Relaxed structures: CaIrSn

Films of CaIrSn with (100) faces were cut to different thicknesses. Each has the bulk's composition, and bare surfaces. Indices refer to the conventional cell of the ordered crystal (P4/nmm). The in-plane lattice was held at the bulk's, and all atoms relaxed.

CaIrSn (P4/nmm), relaxed in PBEsol (VASP):
{"group": "P4/nmm", "origin": 2, "cell": {"a": 4.382, "c": 7.051}, "sites": [["Ca", "2c", 0.25, 0.25, 0.6929], ["Ir", "2a", 0.25, 0.75, 0], ["Sn", "2c", 0.25, 0.25, 0.2179]]}

The (100) surface of CaIrSn (P4/nmm), 4.4 Å film, relaxed in r2SCAN (VASP):
6
Lattice="4.4309 0 0 0 7.0964 0 0 0 15.1911" pbc="T T F"
Sn 0 1.483 6.15
Ca 0 5.119 6.292
Ir 2.215 0.136 6.867
Ir 0 6.961 8.324
Ca 2.215 1.977 8.899
Sn 2.215 5.613 9.041

The (100) surface of CaIrSn (P4/nmm), 4.4 Å film, relaxed in PBEsol (VASP):
6
Lattice="4.382 0 0 0 7.051 0 0 0 15.1911" pbc="T T F"
Sn 0 1.486 6.154
Ca 0 5.09 6.326
Ir 2.191 0.123 6.853
Ir 0 6.928 8.339
Ca 2.191 1.961 8.865
Sn 2.191 5.565 9.037

The (100) surface of CaIrSn (P4/nmm), 6.6 Å film, relaxed in r2SCAN (VASP):
9
Lattice="4.4309 0 0 0 7.0964 0 0 0 17.3822" pbc="T T F"
Sn 0 1.344 6.248
Ca 0 5.217 6.225
Ir 2.215 0.042 6.73
Ca 2.215 2.129 8.691
Sn 2.215 5.413 8.691
Ir 0 7.004 8.691
Ir 2.215 0.042 10.652
Sn 0 1.344 11.134
Ca 0 5.217 11.157

The (100) surface of CaIrSn (P4/nmm), 6.6 Å film, relaxed in PBEsol (VASP):
9
Lattice="4.382 0 0 0 7.051 0 0 0 17.3822" pbc="T T F"
Sn 0 1.36 6.29
Ca 0 5.197 6.257
Ir 2.191 0.044 6.802
Ca 2.191 2.14 8.691
Sn 2.191 5.296 8.691
Ir 0 6.937 8.691
Ir 2.191 0.044 10.58
Sn 0 1.36 11.092
Ca 0 5.197 11.125

The (100) surface of CaIrSn (P4/nmm), 8.8 Å film, relaxed in r2SCAN (VASP):
12
Lattice="4.4309 0 0 0 7.0964 0 0 0 19.5733" pbc="T T F"
Sn 0 1.341 6.15
Ca 0 5.254 6.171
Ir 2.215 0.044 6.668
Ca 2.215 2.162 8.516
Sn 2.215 5.553 8.747
Ir 0 7.059 8.681
Sn 0 1.543 10.827
Ir 2.215 0.038 10.893
Ca 0 4.934 11.057
Ir 0 7.052 12.905
Ca 2.215 1.842 13.402
Sn 2.215 5.756 13.423

The (100) surface of CaIrSn (P4/nmm), 8.8 Å film, relaxed in PBEsol (VASP):
12
Lattice="4.382 0 0 0 7.051 0 0 0 19.5733" pbc="T T F"
Sn 0 1.335 6.183
Ca 0 5.21 6.228
Ir 2.191 0.025 6.726
Ca 2.191 2.156 8.516
Ir 0 7.003 8.695
Sn 2.191 5.469 8.78
Sn 0 1.582 10.793
Ir 2.191 0.048 10.879
Ca 0 4.895 11.058
Ir 0 7.026 12.847
Ca 2.191 1.841 13.345
Sn 2.191 5.716 13.39

The (100) surface of CaIrSn (P4/nmm), 11.0 Å film, relaxed in r2SCAN (VASP):
15
Lattice="4.4309 0 0 0 7.0964 0 0 0 21.7644" pbc="T T F"
Sn 0 1.341 6.128
Ca 0 5.262 6.141
Ir 2.215 0.059 6.653
Ca 2.215 2.137 8.523
Sn 2.215 5.523 8.684
Ir 0 7.039 8.679
Sn 0 1.456 10.882
Ca 0 4.892 10.882
Ir 2.215 7.07 10.882
Sn 2.215 5.523 13.08
Ir 0 7.039 13.085
Ca 2.215 2.137 13.241
Ir 2.215 0.059 15.111
Sn 0 1.341 15.637
Ca 0 5.262 15.623

The (100) surface of CaIrSn (P4/nmm), 11.0 Å film, relaxed in PBEsol (VASP):
15
Lattice="4.382 0 0 0 7.051 0 0 0 21.7644" pbc="T T F"
Sn 0 1.356 6.177
Ca 0 5.234 6.193
Ir 2.191 0.053 6.705
Ca 2.191 2.129 8.55
Sn 2.191 5.453 8.713
Ir 0 6.991 8.7
Sn 0 1.472 10.882
Ca 0 4.85 10.882
Ir 2.191 7.023 10.882
Sn 2.191 5.453 13.052
Ir 0 6.991 13.064
Ca 2.191 2.129 13.214
Ir 2.191 0.053 15.059
Sn 0 1.356 15.588
Ca 0 5.234 15.572
